Orthorhombic TaMoCo3Ni3 from first principles

The starting structure is that of TaMoCo6 (P-6m2), with 1/2 of the Co replaced by Ni in one ordered arrangement.

Our DFT code relaxed the cell in r2SCAN, with our DFT code's soft PAW datasets, plane waves to 500 eV, Gaussian smearing of 0.1 eV. A copy was also relaxed with the hybrid HSE06 (our DFT code), PBEsol (our DFT code) and the machine-learned potential PET-OMat-S.

Computing times, on virtual CPUs of a shared AMD EPYC server
Method | k-points | One run
r2SCAN (our DFT code) | 9×8×8 | 1.9 min on 1 CPU
PBEsol (our DFT code) | 9×8×8 | 51 s on 1 CPU
rMS-RPBEl (VASP) | 9×8×8 | not given
r2SCAN+rVV10 (VASP) | 9×8×8 | not given
HSE06 (our DFT code) | 7×7×7 | 71 s on 6 CPUs
PET-OMat-S | n/a | under 1 s on 1 CPU
One run is the wall time to compute the 8-atom cell from scratch, at fixed geometry with those k-points, plus any analysis of its bands, orbitals and charges, which differs between methods.

The properties listed below are for a state with no moment on Co or Ni. HSE06 tends to make a metal's bands too wide and its moments too large, so a GGA is often nearer to measurement. The density of states is a broadened average over interpolated bands, and can be 20% or more from the value at the Fermi level itself.

The crystal is orthorhombic (Amm2). Its primitive cell in fractional coordinates:
a, b, c = 4.121, 5.08, 5.08 Å; α, β, γ = 60.36°, 90°, 90°
Co 0 0.8446 0.3177
Co 0 0.3177 0.8446
Co 0.5 0.1628 0.1628
Ni 0 0.8396 0.8396
Ni 0.5 0.1645 0.6725
Ni 0.5 0.6725 0.1645
Mo 0 0.3324 0.3324
Ta 0.5 0.6661 0.6661

Property | r2SCAN | HSE06 | PBEsol | PET-OMat-S
Formation energy (eV/atom) | −0.071 | 0.181 | −0.219 | −0.176
Volume per atom (Å³) | 11.55 | 11.41 | 11.45 | 11.86
Bulk modulus (GPa) | 267 | 272 | 270 | 228
Density of states at E_F (states/eV per atom) | 0.63 | 0.29 | 0.64 | n/a
Shear modulus (GPa) | 119 | 123 | 122 | 106
Debye temperature from elasticity (K) | 477 | 484 | 482 | 451
Highest phonon at Γ (cm⁻¹) | n/a | 300 | 294 | 279

It has no band gap in r2SCAN, and the states at the Fermi level are mainly Co d and Ni d. It has none in HSE06 either.

At 0 K, PBEsol finds no imaginary vibration at the zone centre.